Relaxed structures: CuInTe2

The amount of Bi in CuInTe2 was varied, by putting it in place of one Te atom in cells of 40, 16 and 8 atoms. In each cell the atoms and the lattice relaxed.

CuInTe2 (I-42d), relaxed in r2SCAN+D4 (VASP):
{"group": "I-42d", "cell": {"a": 6.208, "c": 12.428}, "sites": [["Cu", "4a", 0, 0, 0], ["In", "4b", 0, 0, 0.5], ["Te", "8d", 0.2161, 0.75, 0.125]]}

CuInTe2 (I-42d), relaxed in WC (SIESTA):
{"group": "I-42d", "cell": {"a": 6.204, "c": 12.444}, "sites": [["Cu", "4a", 0, 0, 0], ["In", "4b", 0, 0, 0.5], ["Te", "8d", 0.2126, 0.75, 0.125]]}

Bi substituting for Te in CuInTe2 (I-42d), 5% Bi, relaxed in r2SCAN (our DFT code):
40
Lattice="3.1101 -9.3602 6.2424 -3.1255 9.3606 6.2505 -9.3599 -3.1196 6.2578" pbc="T T T"
Cu 0.002 -3.124 3.118
In -3.095 -0.04 3.158
Te -1.539 -1.8 4.711
Te -4.671 1.745 4.692
Te -1.598 4.461 4.682
In 0.018 -6.235 6.238
Cu -3.108 -3.152 6.237
In -6.22 -0.036 6.257
Cu -3.12 3.091 6.269
Cu -3.114 9.328 6.252
Te 1.76 -7.833 7.798
Te -7.992 -4.699 7.817
Te -1.77 -4.704 7.81
Te -4.467 -1.611 7.797
Te -1.794 1.514 7.824
Te -8.008 1.574 7.769
Te -4.473 4.669 7.814
Cu -9.451 0.083 9.28
Cu -3.111 -6.239 9.395
In -0.031 -3.103 9.371
In -6.324 -3.041 9.449
Cu -3.168 -0.031 9.366
In -6.248 3.111 9.369
Te -4.692 -11.148 10.936
Te -7.786 -7.586 10.936
Te -4.686 -4.879 10.911
Te -1.597 -1.348 10.942
Bi -7.809 -1.131 10.939
Te -4.683 1.352 10.944
Te -7.809 4.866 10.939
In -9.299 -3.041 12.422
Cu -6.246 -6.197 12.484
In -3.144 -3.139 12.494
In -9.379 3.104 12.502
Cu -6.167 0.075 12.603
Te -7.626 -4.692 14.061
Te -4.9 -1.579 14.084
Te -7.615 1.573 14.105
Cu -6.266 -3.15 15.624
In -9.396 -0.035 15.619

Bi substituting for Te in CuInTe2 (I-42d), 5% Bi, relaxed in PBEsol (our DFT code):
40
Lattice="3.0821 -9.2823 6.1923 -3.0993 9.2819 6.2002 -9.2766 -3.0929 6.2092" pbc="T T T"
Cu 0.002 -3.1 3.094
In -3.067 -0.041 3.137
Te -1.587 4.401 4.646
Te -1.52 -1.806 4.677
Te -4.631 1.751 4.655
In 0.019 -6.186 6.185
Cu -3.078 -3.129 6.188
In -6.166 -0.036 6.208
Cu -3.095 3.062 6.221
Te 1.763 -7.774 7.734
Te -1.774 -4.668 7.747
Te -4.409 -1.602 7.735
Te -7.959 1.565 7.701
Te -7.94 -4.66 7.758
Te -1.799 1.495 7.758
Te -4.412 4.629 7.752
Cu -9.379 0.092 9.195
Cu -3.084 -6.185 9.322
In -0.033 -3.079 9.298
Cu -3.142 -0.033 9.291
In -6.195 3.084 9.294
In -6.272 -3.01 9.375
Te -7.715 -7.501 10.85
Te -4.648 -4.85 10.821
Te -4.651 -11.076 10.85
Te -1.585 -1.315 10.854
Bi -7.741 -1.091 10.852
Te -4.644 1.318 10.854
Te -7.741 4.845 10.853
In -9.215 -3.012 12.321
Cu -6.191 -6.14 12.38
In -3.114 -3.111 12.396
In -9.297 3.076 12.401
Cu -12.362 6.154 12.41
Cu -6.103 0.082 12.516
Te -7.541 -4.652 13.948
Te -4.877 -1.571 13.977
Te -7.531 1.562 13.998
Cu -6.214 -3.127 15.502
In -9.316 -0.037 15.495

Bi substituting for Te in CuInTe2 (I-42d), 5% Bi, relaxed in HSE06 (VASP):
40
Lattice="3.106 -9.3694 6.2568 -3.1356 9.3702 6.2727 -9.3754 -3.1222 6.2867" pbc="T T T"
Cu -0.006 -3.123 3.129
In -3.108 -0.037 3.17
Te -1.548 -1.767 4.724
Te -4.683 1.717 4.708
Te -1.6 4.495 4.699
In 0.014 -6.241 6.263
Cu -3.115 -3.152 6.258
In -6.228 -0.037 6.278
Cu -3.128 3.094 6.292
Te 1.728 -7.847 7.825
Te -7.978 -4.707 7.85
Te -1.75 -4.712 7.837
Te -4.509 -1.615 7.823
Te -7.982 1.572 7.804
Te -4.517 4.676 7.842
Te -1.777 1.515 7.853
Cu -9.483 0.101 9.306
Cu -3.131 -6.246 9.426
In -0.042 -3.105 9.397
Cu -3.183 -0.034 9.396
In -6.261 3.119 9.406
In -6.338 -3.049 9.475
Te -4.706 -4.859 10.949
Te -4.708 -11.127 10.972
Te -7.808 -7.626 10.981
Te -1.609 -1.383 10.975
Bi -7.828 -1.157 10.976
Te -4.697 1.381 10.981
Te -7.829 4.842 10.977
Cu -6.263 -6.205 12.533
In -3.161 -3.143 12.529
In -9.325 -3.041 12.477
In -9.399 3.112 12.548
Cu -12.493 6.212 12.56
Cu -6.176 0.093 12.658
Te -7.68 -4.697 14.11
Te -4.894 -1.586 14.123
Te -7.675 1.573 14.154
Cu -6.295 -3.151 15.675
In -9.426 -0.033 15.679

Bi substituting for Te in CuInTe2 (I-42d), 5% Bi, relaxed in WC (SIESTA):
40
Lattice="3.094 -9.3215 6.2223 -3.1125 9.3218 6.2319 -9.3172 -3.1065 6.2409" pbc="T T T"
Cu -0.001 -3.111 3.109
In -3.08 -0.046 3.153
Te -1.526 -1.815 4.706
Te -4.65 1.756 4.679
Te -1.596 4.42 4.674
In 0.023 -6.214 6.218
Cu -3.094 -3.144 6.221
In -6.191 -0.038 6.24
Cu -3.11 3.073 6.253
Te -7.991 1.575 7.736
Te 1.773 -7.811 7.774
Te -7.977 -4.68 7.799
Te -1.782 -4.69 7.786
Te -4.43 -1.613 7.777
Te -1.809 1.498 7.795
Te -4.429 4.648 7.791
Cu -9.418 0.099 9.243
In -0.034 -3.09 9.345
Cu -3.157 -0.036 9.337
In -6.222 3.101 9.341
Cu -3.095 -6.214 9.368
In -6.302 -3.024 9.423
Te -4.673 -11.124 10.903
Te -7.75 -7.531 10.902
Te -4.668 -4.873 10.872
Te -1.593 -1.318 10.91
Bi -7.775 -1.091 10.906
Te -4.662 1.325 10.905
Te -7.776 4.87 10.907
Cu -6.22 -6.163 12.44
In -9.255 -3.023 12.383
In -3.129 -3.126 12.457
In -9.339 3.093 12.464
Cu -12.414 6.182 12.473
Cu -6.132 0.087 12.576
Te -7.575 -4.671 14.016
Te -4.902 -1.581 14.046
Te -7.568 1.569 14.069
Cu -6.245 -3.139 15.579
In -9.361 -0.038 15.572

Bi substituting for Te in CuInTe2 (I-42d), 12.5% Bi, relaxed in r2SCAN (our DFT code):
16
Lattice="-3.1556 3.1183 6.3133 3.0823 -3.1358 6.2852 6.1995 6.2157 -0.0459" pbc="T T T"
Cu 6.185 3.072 3.124
In 3.082 6.187 3.136
In 2.986 0.025 3.202
Bi 1.531 1.967 4.707
Te 4.668 4.439 4.694
In 0.054 0.082 6.26
In -0.051 6.157 6.276
Cu 3.061 9.268 6.287
Cu 3.176 3.215 6.352
Te 1.709 -1.642 7.847
Te 4.404 1.501 7.804
Te 4.389 7.694 7.846
Te 1.695 4.619 7.884
Cu 2.948 0.031 9.333
Te 1.442 1.286 10.996
Te 4.574 4.802 10.985

Bi substituting for Te in CuInTe2 (I-42d), 12.5% Bi, relaxed in PBEsol (our DFT code):
16
Lattice="-3.1321 3.0954 6.2639 3.0613 -3.1065 6.2338 6.1426 6.151 -0.0416" pbc="T T T"
Cu 6.134 3.04 3.107
In 3.048 6.123 3.114
In 2.961 0.025 3.184
Bi 1.523 1.98 4.669
Te 4.634 4.382 4.659
In 0.056 0.09 6.209
In -0.058 6.096 6.231
Cu 3.026 9.176 6.24
Cu 3.158 3.191 6.312
Te 4.347 1.481 7.742
Te 1.713 -1.629 7.773
Te 1.698 4.577 7.83
Te 4.33 7.622 7.786
Cu 2.915 0.028 9.253
Te 1.425 1.255 10.904
Te 4.533 4.776 10.898

Bi substituting for Te in CuInTe2 (I-42d), 12.5% Bi, relaxed in HSE06 (VASP):
16
Lattice="-3.1659 3.1274 6.3533 3.0585 -3.1255 6.2985 6.2263 6.2544 -0.0531" pbc="T T T"
Cu 6.187 3.106 3.129
In 3.092 6.222 3.144
In 2.973 0.032 3.186
Bi 1.531 1.953 4.734
Te 4.669 4.503 4.711
In 0.03 0.089 6.285
In -0.036 6.187 6.303
Cu 3.083 9.318 6.319
Cu 3.177 3.268 6.385
Te 4.428 1.523 7.821
Te 1.658 -1.634 7.882
Te 1.655 4.647 7.931
Te 4.425 7.731 7.887
Cu 2.908 0.08 9.344
Te 4.574 4.812 11.03
Te 1.43 1.34 11.051

Bi substituting for Te in CuInTe2 (I-42d), 12.5% Bi, relaxed in WC (SIESTA):
16
Lattice="-3.1488 3.1062 6.2997 3.0623 -3.1242 6.2652 6.1659 6.1852 -0.0527" pbc="T T T"
Cu 6.147 3.058 3.114
In 3.056 6.154 3.123
In 2.953 0.025 3.198
Bi 1.519 1.994 4.695
Te 4.649 4.409 4.678
In 0.063 0.086 6.25
Cu 3.161 3.218 6.344
In -0.059 6.127 6.255
Cu 3.045 9.215 6.261
Te 1.716 -1.656 7.815
Te 4.353 1.483 7.771
Te 4.339 7.647 7.818
Te 1.682 4.595 7.876
Cu 2.91 0.032 9.295
Te 4.537 4.799 10.946
Te 1.414 1.258 10.958

Bi substituting for Te in CuInTe2 (I-42d), 25% Bi, relaxed in r2SCAN (our DFT code):
8
Lattice="0 6.2917 0 6.2017 0 -0.0962 -3.0063 -3.1459 -6.2594" pbc="T T T"
Cu -2.876 -3.088 -6.163
Te 1.817 -1.693 -4.728
Te -1.675 1.453 -4.734
Cu 3.018 0.057 -3.298
In -0.059 3.153 -3.081
Te 1.574 1.314 -1.601
Bi 4.675 5.087 -1.649
In 3.207 3.153 -0.121

Bi substituting for Te in CuInTe2 (I-42d), 25% Bi, relaxed in PBEsol (our DFT code):
8
Lattice="0 6.2423 0 6.1393 0 -0.1009 -2.9706 -3.1212 -6.2077" pbc="T T T"
Cu -2.83 -3.059 -6.104
Te 1.817 -1.688 -4.688
Te -1.668 1.433 -4.699
Cu 2.978 0.062 -3.284
In -0.063 3.127 -3.053
Te 1.56 1.286 -1.59
Bi 4.629 5.075 -1.64
In 3.182 3.127 -0.126

Bi substituting for Te in CuInTe2 (I-42d), 25% Bi, relaxed in LDA (GPAW):
8
Lattice="0 6.1568 0 6.0669 0 -0.091 -2.9442 -3.0784 -6.1217" pbc="T T T"
Cu -2.82 -3.022 -6.03
Te 1.793 -1.653 -4.622
Te -1.659 1.426 -4.629
Cu 2.954 0.056 -3.221
In -0.051 3.084 -3.016
Te 1.539 1.271 -1.565
Bi 4.573 4.988 -1.61
In 3.129 3.084 -0.113

Bi substituting for Te in CuInTe2 (I-42d), 25% Bi, relaxed in r2SCAN+D4 (VASP):
8
Lattice="0 6.2714 0 6.1674 0 -0.1098 -2.9756 -3.1357 -6.2276" pbc="T T T"
Cu -2.838 -3.072 -6.129
Te 1.82 -1.697 -4.708
Te -1.658 1.439 -4.715
Cu 3 0.064 -3.294
In -0.058 3.143 -3.071
Bi 4.653 5.077 -1.653
Te 1.569 1.31 -1.598
In 3.196 3.143 -0.126

Bi substituting for Te in CuInTe2 (I-42d), 25% Bi, relaxed in HSE06 (VASP):
8
Lattice="0 6.4275 0 6.1389 0 -0.1802 -2.8898 -3.2137 -6.1711" pbc="T T T"
Cu -2.749 -3.107 -6.064
Te 1.86 -1.749 -4.682
Te -1.591 1.464 -4.71
Cu 3.018 0.107 -3.328
In -0.021 3.215 -3.068
Bi 4.649 5.122 -1.7
Te 1.58 1.375 -1.61
In 3.18 3.215 -0.153

Bi substituting for Te in CuInTe2 (I-42d), 25% Bi, relaxed in WC (SIESTA):
8
Lattice="0 6.2907 0 6.1586 0 -0.1227 -2.958 -3.1453 -6.217" pbc="T T T"
Cu -2.809 -3.076 -6.11
Te 1.835 -1.716 -4.702
Te -1.653 1.429 -4.716
Cu 2.991 0.07 -3.307
In -0.065 3.154 -3.064
Bi 4.649 5.117 -1.662
Te 1.57 1.305 -1.6
In 3.205 3.154 -0.136
